Relaxed structures: Pt2Si

In Pt2Si, every Pt atom was replaced by Co, Ge, Ru or Ir. Each began in the structure of Pt2Si, and the atoms and the lattice relaxed within its symmetry.

Pt2Si (I4/mmm), relaxed in r2SCAN-L (VASP):
{"group": "I4/mmm", "cell": {"a": 3.966, "c": 6.016}, "sites": [["Pt", "4d", 0, 0.5, 0.25], ["Si", "2a", 0, 0, 0]]}

Pt2Si (I4/mmm), relaxed in vdW-DF-cx (SIESTA):
{"group": "I4/mmm", "cell": {"a": 3.949, "c": 6.014}, "sites": [["Pt", "4d", 0, 0.5, 0.25], ["Si", "2a", 0, 0, 0]]}

Co2Si (Fm-3m), spin-polarized, relaxed in r2SCAN (VASP):
{"group": "Fm-3m", "cell": {"a": 5.228}, "sites": [["Co", "8c", 0.25, 0.25, 0.25], ["Si", "4a", 0, 0, 0]]}

Co2Si (Fm-3m), spin-polarized, relaxed in PBEsol (VASP):
{"group": "Fm-3m", "cell": {"a": 5.212}, "sites": [["Co", "8c", 0.25, 0.25, 0.25], ["Si", "4a", 0, 0, 0]]}

Co2Si (Fm-3m), spin-polarized, relaxed in r2SCAN-L (VASP):
{"group": "Fm-3m", "cell": {"a": 5.246}, "sites": [["Co", "8c", 0.25, 0.25, 0.25], ["Si", "4a", 0, 0, 0]]}

Ge2Si (I4/mmm), relaxed in r2SCAN (VASP):
{"group": "I4/mmm", "cell": {"a": 4.444, "c": 5.85}, "sites": [["Ge", "4d", 0, 0.5, 0.25], ["Si", "2a", 0, 0, 0]]}

Ge2Si (I4/mmm), relaxed in PBEsol (VASP):
{"group": "I4/mmm", "cell": {"a": 4.412, "c": 5.885}, "sites": [["Ge", "4d", 0, 0.5, 0.25], ["Si", "2a", 0, 0, 0]]}

Ge2Si (I4/mmm), relaxed in r2SCAN-L (VASP):
{"group": "I4/mmm", "cell": {"a": 4.497, "c": 5.884}, "sites": [["Ge", "4d", 0, 0.5, 0.25], ["Si", "2a", 0, 0, 0]]}

Ru2Si (Fm-3m), relaxed in r2SCAN (VASP):
{"group": "Fm-3m", "cell": {"a": 5.593}, "sites": [["Ru", "8c", 0.25, 0.25, 0.25], ["Si", "4a", 0, 0, 0]]}

Ru2Si (Fm-3m), relaxed in r2SCAN-L (VASP):
{"group": "Fm-3m", "cell": {"a": 5.618}, "sites": [["Ru", "8c", 0.25, 0.25, 0.25], ["Si", "4a", 0, 0, 0]]}

Ir2Si (Fm-3m), relaxed in PBEsol (VASP):
{"group": "Fm-3m", "cell": {"a": 5.601}, "sites": [["Ir", "8c", 0.25, 0.25, 0.25], ["Si", "4a", 0, 0, 0]]}

Ir2Si (Fm-3m), relaxed in r2SCAN-L (VASP):
{"group": "Fm-3m", "cell": {"a": 5.646}, "sites": [["Ir", "8c", 0.25, 0.25, 0.25], ["Si", "4a", 0, 0, 0]]}

Ir2Si (Fm-3m), relaxed in vdW-DF-cx (SIESTA):
{"group": "Fm-3m", "cell": {"a": 5.624}, "sites": [["Ir", "8c", 0.25, 0.25, 0.25], ["Si", "4a", 0, 0, 0]]}

Ir2Si (I4/mmm), held on the lattice of Pt2Si, relaxed in r2SCAN (VASP):
{"group": "I4/mmm", "cell": {"a": 3.945, "c": 5.966}, "sites": [["Ir", "4d", 0, 0.5, 0.25], ["Si", "2a", 0, 0, 0]]}

Ir2Si (I4/mmm), held on the lattice of Pt2Si, relaxed in PBEsol (VASP):
{"group": "I4/mmm", "cell": {"a": 3.928, "c": 5.95}, "sites": [["Ir", "4d", 0, 0.5, 0.25], ["Si", "2a", 0, 0, 0]]}

Ir2Si (I4/mmm), held on the lattice of Pt2Si, relaxed in r2SCAN-L (VASP):
{"group": "I4/mmm", "cell": {"a": 3.966, "c": 6.016}, "sites": [["Ir", "4d", 0, 0.5, 0.25], ["Si", "2a", 0, 0, 0]]}
